Computed properties of Ca3AgAu2PSb2 (Amm2)

This crystal was derived from Ca3Ag3PSb2 (P-62m) by replacing 66.7% of the Ag by Au in an ordered pattern.

Structure relaxed by r2SCAN in the program VASP. Relaxed separately: PBEsol (VASP), the machine-learned potential PET-OMat-S and BEEF-vdW (VASP).

Computing times, on virtual CPUs of a shared Intel Xeon server
Method | k-points | One run
r2SCAN (VASP) | 5×5×6 | not given
r2SCAN (GPAW) | 5×5×6 | 18 min on 8 CPUs
PBEsol (VASP) | 5×5×6 | not given
BEEF-vdW (VASP) | 5×5×6 | not given
B1WC (VASP) | 3×3×4 | not given
HSE06 (VASP) | 3×3×4 | not given
PET-OMat-S | n/a | under 1 s on 1 CPU
One run is the wall time to compute the 9-atom cell from scratch, at fixed geometry with those k-points, plus any analysis of its bands, orbitals and charges, which differs between methods.

A machine-learned potential finds that this structure, once disturbed, distorts and gains at least 9 meV per atom. The formation energy's elemental references include orthorhombic P. BEEF-vdW is a GGA with nonlocal correlation for dispersion forces, fitted with surface chemistry in mind.

Property | r2SCAN | PBEsol | PET-OMat-S | BEEF-vdW
Formation energy (eV/atom) | −0.812 | −0.746 | −0.707 | −0.697
Volume per atom (Å³) | 23.07 | 22.14 | 23.51 | 24.09

It has no band gap in r2SCAN.

At 0 K, PBEsol finds it unstable, with imaginary vibration at the zone centre (down to 30i cm⁻¹).

data_Ca3AgAu2PSb2
_symmetry_space_group_name_H-M 'Amm2'
_symmetry_Int_Tables_number 38
_cell_length_a 4.452
_cell_length_b 12.687
_cell_length_c 7.352
_cell_angle_alpha 90
_cell_angle_beta 90
_cell_angle_gamma 90
loop_
_atom_site_label
_atom_site_fract_x
_atom_site_fract_y
_atom_site_fract_z
P1 0 0 0.9969
Ca1 0 0 0.3807
Ca2 0 0.3028 0.3044
Ag1 0.5 0 0.7706
Au1 0.5 0.1257 0.1218
Sb1 0.5 0.1646 0.4996